Relaxed structures: ZnGa2O4

In ZnGa2O4, every Zn atom was replaced by Cu or Cd. Each began in the structure of ZnGa2O4, and the atoms and the lattice relaxed within its symmetry.

ZnGa2O4 (Fd-3m), relaxed in rVV10 (VASP):
{"group": "Fd-3m", "origin": 2, "cell": {"a": 8.498}, "sites": [["Ga", "16d", 0, 0, 0.5], ["O", "32e", 0.0114, 0.0114, 0.7386], ["Zn", "8a", 0.125, 0.125, 0.125]]}

ZnGa2O4 (Fd-3m), relaxed in AM05 (SIESTA):
{"group": "Fd-3m", "origin": 2, "cell": {"a": 8.38}, "sites": [["Ga", "16d", 0, 0, 0.5], ["O", "32e", 0.0113, 0.0113, 0.7387], ["Zn", "8a", 0.125, 0.125, 0.125]]}

CuGa2O4 (Fd-3m), spin-polarized, relaxed in r2SCAN (our DFT code):
{"group": "Fd-3m", "origin": 2, "cell": {"a": 8.321}, "sites": [["Cu", "8a", 0.125, 0.125, 0.125], ["Ga", "16d", 0, 0, 0.5], ["O", "32e", 0.0117, 0.0117, 0.7383]]}

CuGa2O4 (Fd-3m), spin-polarized, relaxed in rVV10 (VASP):
{"group": "Fd-3m", "origin": 2, "cell": {"a": 8.489}, "sites": [["Cu", "8a", 0.125, 0.125, 0.125], ["Ga", "16d", 0, 0, 0.5], ["O", "32e", 0.0113, 0.0113, 0.7387]]}

CuGa2O4 (Fd-3m), spin-polarized, relaxed in r2SCAN+D3(BJ) (our DFT code):
{"group": "Fd-3m", "origin": 2, "cell": {"a": 8.298}, "sites": [["Cu", "8a", 0.125, 0.125, 0.125], ["Ga", "16d", 0, 0, 0.5], ["O", "32e", 0.0115, 0.0115, 0.7385]]}

CdGa2O4 (Fd-3m), relaxed in rVV10 (VASP):
{"group": "Fd-3m", "origin": 2, "cell": {"a": 8.787}, "sites": [["Cd", "8a", 0.125, 0.125, 0.125], ["Ga", "16d", 0, 0, 0.5], ["O", "32e", 0.0179, 0.0179, 0.7321]]}

CdGa2O4 (Fd-3m), relaxed in r2SCAN+D3(BJ) (our DFT code):
{"group": "Fd-3m", "origin": 2, "cell": {"a": 8.591}, "sites": [["Cd", "8a", 0.125, 0.125, 0.125], ["Ga", "16d", 0, 0, 0.5], ["O", "32e", 0.018, 0.018, 0.732]]}

CdGa2O4 (Fd-3m), relaxed in HSE06 (our DFT code):
{"group": "Fd-3m", "origin": 2, "cell": {"a": 8.61}, "sites": [["Cd", "8a", 0.125, 0.125, 0.125], ["Ga", "16d", 0, 0, 0.5], ["O", "32e", 0.018, 0.018, 0.732]]}

CdGa2O4 (Fd-3m), relaxed in AM05 (SIESTA):
{"group": "Fd-3m", "origin": 2, "cell": {"a": 8.675}, "sites": [["Cd", "8a", 0.125, 0.125, 0.125], ["Ga", "16d", 0, 0, 0.5], ["O", "32e", 0.0178, 0.0178, 0.7322]]}

CdGa2O4 (Fd-3m), held on the lattice of ZnGa2O4, relaxed in rVV10 (VASP):
{"group": "Fd-3m", "origin": 2, "cell": {"a": 8.498}, "sites": [["Cd", "8a", 0.125, 0.125, 0.125], ["Ga", "16d", 0, 0, 0.5], ["O", "32e", 0.0172, 0.0172, 0.7328]]}

CdGa2O4 (Fd-3m), held on the lattice of ZnGa2O4, relaxed in r2SCAN+D3(BJ) (our DFT code):
{"group": "Fd-3m", "origin": 2, "cell": {"a": 8.308}, "sites": [["Cd", "8a", 0.125, 0.125, 0.125], ["Ga", "16d", 0, 0, 0.5], ["O", "32e", 0.0173, 0.0173, 0.7327]]}

CdGa2O4 (Fd-3m), held on the lattice of ZnGa2O4, relaxed in HSE06 (our DFT code):
{"group": "Fd-3m", "origin": 2, "cell": {"a": 8.336}, "sites": [["Cd", "8a", 0.125, 0.125, 0.125], ["Ga", "16d", 0, 0, 0.5], ["O", "32e", 0.0173, 0.0173, 0.7327]]}
